Relaxed structures: CaScB4

In CaScB4, every Sc atom was replaced by Y or Zr. Each began in the structure of CaScB4, and the atoms and the lattice relaxed within its symmetry.

CaScB4 (P6/mmm), relaxed in BEEF-vdW (VASP):
{"group": "P6/mmm", "cell": {"a": 3.186, "c": 7.543}, "sites": [["B", "4h", "1/3", "2/3", 0.2723], ["Ca", "1a", 0, 0, 0], ["Sc", "1b", 0, 0, 0.5]]}

CaScB4 (P6/mmm), relaxed in optB88-vdW (VASP):
{"group": "P6/mmm", "cell": {"a": 3.185, "c": 7.543}, "sites": [["B", "4h", "1/3", "2/3", 0.2719], ["Ca", "1a", 0, 0, 0], ["Sc", "1b", 0, 0, 0.5]]}

CaScB4 (P6/mmm), relaxed in revTPSS (VASP):
{"group": "P6/mmm", "cell": {"a": 3.183, "c": 7.515}, "sites": [["B", "4h", "1/3", "2/3", 0.2729], ["Ca", "1a", 0, 0, 0], ["Sc", "1b", 0, 0, 0.5]]}

CaScB4 (P6/mmm), relaxed in HSE06 (our DFT code):
{"group": "P6/mmm", "cell": {"a": 3.186, "c": 7.521}, "sites": [["B", "4h", "1/3", "2/3", 0.2733], ["Ca", "1a", 0, 0, 0], ["Sc", "1b", 0, 0, 0.5]]}

CaScB4 (P6/mmm), relaxed in HSEsol+SOC (our DFT code):
{"group": "P6/mmm", "cell": {"a": 3.172, "c": 7.465}, "sites": [["B", "4h", "1/3", "2/3", 0.2734], ["Ca", "1a", 0, 0, 0], ["Sc", "1b", 0, 0, 0.5]]}

CaScB4 (P6/mmm), relaxed in rev-vdW-DF2 (CP2K):
{"group": "P6/mmm", "cell": {"a": 3.182, "c": 7.51}, "sites": [["B", "4h", "1/3", "2/3", 0.2726], ["Ca", "1a", 0, 0, 0], ["Sc", "1b", 0, 0, 0.5]]}

CaYB4 (P6/mmm), relaxed in PBEsol (our DFT code):
{"group": "P6/mmm", "cell": {"a": 3.253, "c": 7.809}, "sites": [["B", "4h", "1/3", "2/3", 0.2582], ["Ca", "1a", 0, 0, 0], ["Y", "1b", 0, 0, 0.5]]}

CaYB4 (P6/mmm), relaxed in BEEF-vdW (VASP):
{"group": "P6/mmm", "cell": {"a": 3.273, "c": 7.878}, "sites": [["B", "4h", "1/3", "2/3", 0.2581], ["Ca", "1a", 0, 0, 0], ["Y", "1b", 0, 0, 0.5]]}

CaYB4 (P6/mmm), relaxed in optB88-vdW (VASP):
{"group": "P6/mmm", "cell": {"a": 3.272, "c": 7.873}, "sites": [["B", "4h", "1/3", "2/3", 0.2576], ["Ca", "1a", 0, 0, 0], ["Y", "1b", 0, 0, 0.5]]}

CaYB4 (P6/mmm), relaxed in revTPSS (VASP):
{"group": "P6/mmm", "cell": {"a": 3.268, "c": 7.846}, "sites": [["B", "4h", "1/3", "2/3", 0.2589], ["Ca", "1a", 0, 0, 0], ["Y", "1b", 0, 0, 0.5]]}

CaYB4 (P6/mmm), relaxed in HSE06 (our DFT code):
{"group": "P6/mmm", "cell": {"a": 3.274, "c": 7.853}, "sites": [["B", "4h", "1/3", "2/3", 0.2593], ["Ca", "1a", 0, 0, 0], ["Y", "1b", 0, 0, 0.5]]}

CaYB4 (P6/mmm), relaxed in HSEsol+SOC (our DFT code):
{"group": "P6/mmm", "cell": {"a": 3.259, "c": 7.8}, "sites": [["B", "4h", "1/3", "2/3", 0.2591], ["Ca", "1a", 0, 0, 0], ["Y", "1b", 0, 0, 0.5]]}

CaYB4 (P6/mmm), relaxed in rev-vdW-DF2 (CP2K):
{"group": "P6/mmm", "cell": {"a": 3.272, "c": 7.852}, "sites": [["B", "4h", "1/3", "2/3", 0.2578], ["Ca", "1a", 0, 0, 0], ["Y", "1b", 0, 0, 0.5]]}

CaZrB4 (P6/mmm), relaxed in PBEsol (our DFT code):
{"group": "P6/mmm", "cell": {"a": 3.181, "c": 7.518}, "sites": [["B", "4h", "1/3", "2/3", 0.2714], ["Ca", "1a", 0, 0, 0], ["Zr", "1b", 0, 0, 0.5]]}

CaZrB4 (P6/mmm), relaxed in BEEF-vdW (VASP):
{"group": "P6/mmm", "cell": {"a": 3.197, "c": 7.596}, "sites": [["B", "4h", "1/3", "2/3", 0.2707], ["Ca", "1a", 0, 0, 0], ["Zr", "1b", 0, 0, 0.5]]}

CaZrB4 (P6/mmm), relaxed in optB88-vdW (VASP):
{"group": "P6/mmm", "cell": {"a": 3.196, "c": 7.602}, "sites": [["B", "4h", "1/3", "2/3", 0.2702], ["Ca", "1a", 0, 0, 0], ["Zr", "1b", 0, 0, 0.5]]}

CaZrB4 (P6/mmm), relaxed in revTPSS (VASP):
{"group": "P6/mmm", "cell": {"a": 3.191, "c": 7.558}, "sites": [["B", "4h", "1/3", "2/3", 0.2719], ["Ca", "1a", 0, 0, 0], ["Zr", "1b", 0, 0, 0.5]]}

CaZrB4 (P6/mmm), relaxed in HSE06 (our DFT code):
{"group": "P6/mmm", "cell": {"a": 3.194, "c": 7.561}, "sites": [["B", "4h", "1/3", "2/3", 0.2723], ["Ca", "1a", 0, 0, 0], ["Zr", "1b", 0, 0, 0.5]]}

CaZrB4 (P6/mmm), relaxed in HSEsol+SOC (our DFT code):
{"group": "P6/mmm", "cell": {"a": 3.181, "c": 7.508}, "sites": [["B", "4h", "1/3", "2/3", 0.2721], ["Ca", "1a", 0, 0, 0], ["Zr", "1b", 0, 0, 0.5]]}

CaZrB4 (P6/mmm), relaxed in rev-vdW-DF2 (CP2K):
{"group": "P6/mmm", "cell": {"a": 3.198, "c": 7.579}, "sites": [["B", "4h", "1/3", "2/3", 0.2703], ["Ca", "1a", 0, 0, 0], ["Zr", "1b", 0, 0, 0.5]]}

CaYB4 (P6/mmm), held on the lattice of CaScB4, relaxed in r2SCAN (our DFT code):
{"group": "P6/mmm", "cell": {"a": 3.189, "c": 7.55}, "sites": [["B", "4h", "1/3", "2/3", 0.2553], ["Ca", "1a", 0, 0, 0], ["Y", "1b", 0, 0, 0.5]]}

CaYB4 (P6/mmm), held on the lattice of CaScB4, relaxed in PBEsol (our DFT code):
{"group": "P6/mmm", "cell": {"a": 3.169, "c": 7.47}, "sites": [["B", "4h", "1/3", "2/3", 0.2553], ["Ca", "1a", 0, 0, 0], ["Y", "1b", 0, 0, 0.5]]}

CaYB4 (P6/mmm), held on the lattice of CaScB4, relaxed in BEEF-vdW (VASP):
{"group": "P6/mmm", "cell": {"a": 3.186, "c": 7.543}, "sites": [["B", "4h", "1/3", "2/3", 0.2552], ["Ca", "1a", 0, 0, 0], ["Y", "1b", 0, 0, 0.5]]}

CaYB4 (P6/mmm), held on the lattice of CaScB4, relaxed in optB88-vdW (VASP):
{"group": "P6/mmm", "cell": {"a": 3.185, "c": 7.543}, "sites": [["B", "4h", "1/3", "2/3", 0.2549], ["Ca", "1a", 0, 0, 0], ["Y", "1b", 0, 0, 0.5]]}

CaYB4 (P6/mmm), held on the lattice of CaScB4, relaxed in revTPSS (VASP):
{"group": "P6/mmm", "cell": {"a": 3.183, "c": 7.515}, "sites": [["B", "4h", "1/3", "2/3", 0.256], ["Ca", "1a", 0, 0, 0], ["Y", "1b", 0, 0, 0.5]]}

CaYB4 (P6/mmm), held on the lattice of CaScB4, relaxed in HSE06 (our DFT code):
{"group": "P6/mmm", "cell": {"a": 3.186, "c": 7.521}, "sites": [["B", "4h", "1/3", "2/3", 0.2563], ["Ca", "1a", 0, 0, 0], ["Y", "1b", 0, 0, 0.5]]}

CaYB4 (P6/mmm), held on the lattice of CaScB4, relaxed in HSEsol+SOC (our DFT code):
{"group": "P6/mmm", "cell": {"a": 3.172, "c": 7.466}, "sites": [["B", "4h", "1/3", "2/3", 0.2561], ["Ca", "1a", 0, 0, 0], ["Y", "1b", 0, 0, 0.5]]}

CaYB4 (P6/mmm), held on the lattice of CaScB4, relaxed in rev-vdW-DF2 (CP2K):
{"group": "P6/mmm", "cell": {"a": 3.182, "c": 7.51}, "sites": [["B", "4h", "1/3", "2/3", 0.2548], ["Ca", "1a", 0, 0, 0], ["Y", "1b", 0, 0, 0.5]]}
